Relaxed structures: Au2P3

In Au2P3, one Au atom in 12 (2-fold site) was replaced by Pd, Ag or Cd. All runs used one cell of 30 atoms, in which the atoms and the lattice relaxed.

Pd substituting for Au (2-fold site) in Au2P3 (C2/m), 1 in 12, relaxed in r2SCAN (VASP):
{"group": "C2", "cell": {"a": 9.24, "b": 14.532, "c": 8.625, "beta": 103.0}, "sites": [["Au", "2a", 0, 0.5546, 0], ["Au", "4c", 0.0812, 0.9151, 0.6678], ["Au", "4c", 0.0844, 0.4154, 0.6659], ["Au", "4c", 0.1668, 0.2763, 0.332], ["Au", "4c", 0.1675, 0.0597, 0.3345], ["Au", "4c", 0.2439, 0.918, 0.0014], ["P", "4c", 0.0459, 0.785, 0.2727], ["P", "4c", 0.0485, 0.5441, 0.2792], ["P", "4c", 0.0518, 0.6656, 0.6301], ["P", "4c", 0.1174, 0.1677, 0.7043], ["P", "4c", 0.1195, 0.0505, 0.0554], ["P", "4c", 0.1202, 0.2905, 0.054], ["P", "4c", 0.2133, 0.0447, 0.6124], ["P", "4c", 0.2177, 0.287, 0.6104], ["P", "4c", 0.2297, 0.1722, 0.9645], ["Pd", "2a", 0, 0.7616, 0]]}

Pd substituting for Au (2-fold site) in Au2P3 (C2/m), 1 in 12, relaxed in PBEsol (VASP):
{"group": "C2", "cell": {"a": 8.937, "b": 14.589, "c": 8.62, "beta": 103.4}, "sites": [["Au", "2a", 0, 0.5526, 0], ["Au", "4c", 0.0802, 0.915, 0.6679], ["Au", "4c", 0.0853, 0.4152, 0.6661], ["Au", "4c", 0.1665, 0.2753, 0.3317], ["Au", "4c", 0.1677, 0.0617, 0.3346], ["Au", "4c", 0.2445, 0.9199, 0.0004], ["P", "4c", 0.0413, 0.7836, 0.2698], ["P", "4c", 0.0455, 0.5445, 0.2789], ["P", "4c", 0.0611, 0.6653, 0.6292], ["P", "4c", 0.1081, 0.1681, 0.7052], ["P", "4c", 0.1236, 0.0528, 0.0559], ["P", "4c", 0.1237, 0.2908, 0.0548], ["P", "4c", 0.2087, 0.0455, 0.6114], ["P", "4c", 0.215, 0.2858, 0.6097], ["P", "4c", 0.2404, 0.1742, 0.9635], ["Pd", "2a", 0, 0.7525, 0]]}

Ag substituting for Au (2-fold site) in Au2P3 (C2/m), 1 in 12, relaxed in r2SCAN (VASP):
{"group": "C2", "cell": {"a": 9.476, "b": 14.432, "c": 8.63, "beta": 102.82}, "sites": [["Ag", "2a", 0, 0.7702, 0], ["Au", "2a", 0, 0.5567, 0], ["Au", "4c", 0.0831, 0.9166, 0.6659], ["Au", "4c", 0.0837, 0.4169, 0.6665], ["Au", "4c", 0.1649, 0.2759, 0.3312], ["Au", "4c", 0.1671, 0.0575, 0.3335], ["Au", "4c", 0.2496, 0.9172, 0], ["P", "4c", 0.0483, 0.6668, 0.6309], ["P", "4c", 0.05, 0.545, 0.2785], ["P", "4c", 0.0518, 0.7881, 0.2832], ["P", "4c", 0.1167, 0.0456, 0.0551], ["P", "4c", 0.1169, 0.167, 0.6998], ["P", "4c", 0.1169, 0.2889, 0.054], ["P", "4c", 0.2154, 0.1675, 0.9629], ["P", "4c", 0.216, 0.2888, 0.6087], ["P", "4c", 0.2168, 0.0447, 0.6119]]}

Ag substituting for Au (2-fold site) in Au2P3 (C2/m), 1 in 12, relaxed in PBEsol (VASP):
{"group": "C2", "cell": {"a": 9.202, "b": 14.461, "c": 8.617, "beta": 103.42}, "sites": [["Ag", "2a", 0, 0.7685, 0], ["Au", "2a", 0, 0.5585, 0], ["Au", "4c", 0.0832, 0.9166, 0.666], ["Au", "4c", 0.0837, 0.4169, 0.6666], ["Au", "4c", 0.1654, 0.2744, 0.3315], ["Au", "4c", 0.1673, 0.059, 0.3335], ["Au", "4c", 0.2497, 0.4173, 0.0003], ["P", "4c", 0.0466, 0.5461, 0.2776], ["P", "4c", 0.0477, 0.7872, 0.2809], ["P", "4c", 0.0577, 0.6669, 0.6305], ["P", "4c", 0.1071, 0.1671, 0.6996], ["P", "4c", 0.1201, 0.0463, 0.0559], ["P", "4c", 0.1203, 0.2878, 0.0549], ["P", "4c", 0.2131, 0.288, 0.6084], ["P", "4c", 0.2135, 0.0457, 0.611], ["P", "4c", 0.2233, 0.1673, 0.9618]]}

Cd substituting for Au (2-fold site) in Au2P3 (C2/m), 1 in 12, relaxed in r2SCAN (VASP):
{"group": "C2", "cell": {"a": 9.512, "b": 14.461, "c": 8.66, "beta": 103.08}, "sites": [["Au", "2a", 0, 0.5522, 0], ["Au", "4c", 0.0832, 0.9175, 0.6661], ["Au", "4c", 0.0833, 0.4172, 0.6666], ["Au", "4c", 0.1648, 0.2777, 0.3303], ["Au", "4c", 0.1683, 0.0571, 0.334], ["Au", "4c", 0.2497, 0.9188, 0.9998], ["Cd", "2a", 0, 0.761, 0], ["P", "4c", 0.0493, 0.6648, 0.6299], ["P", "4c", 0.0506, 0.5443, 0.278], ["P", "4c", 0.052, 0.788, 0.2922], ["P", "4c", 0.1154, 0.1674, 0.6981], ["P", "4c", 0.1177, 0.046, 0.056], ["P", "4c", 0.1178, 0.2911, 0.0541], ["P", "4c", 0.2112, 0.1692, 0.961], ["P", "4c", 0.2129, 0.2891, 0.6073], ["P", "4c", 0.2155, 0.0451, 0.6118]]}

Cd substituting for Au (2-fold site) in Au2P3 (C2/m), 1 in 12, relaxed in PBEsol (VASP):
{"group": "C2", "cell": {"a": 9.256, "b": 14.478, "c": 8.646, "beta": 103.71}, "sites": [["Au", "2a", 0, 0.5561, 0], ["Au", "4c", 0.0834, 0.4172, 0.667], ["Au", "4c", 0.0835, 0.9171, 0.6655], ["Au", "4c", 0.1643, 0.2752, 0.3305], ["Au", "4c", 0.1687, 0.0589, 0.3341], ["Au", "4c", 0.2496, 0.4186, 0.001], ["Cd", "2a", 0, 0.7672, 0], ["P", "4c", 0.0473, 0.5452, 0.2768], ["P", "4c", 0.0489, 0.7869, 0.2917], ["P", "4c", 0.0585, 0.6643, 0.6298], ["P", "4c", 0.1049, 0.1671, 0.697], ["P", "4c", 0.1203, 0.046, 0.057], ["P", "4c", 0.1205, 0.2898, 0.0549], ["P", "4c", 0.2098, 0.2882, 0.607], ["P", "4c", 0.2129, 0.0458, 0.6111], ["P", "4c", 0.2165, 0.1682, 0.9594]]}
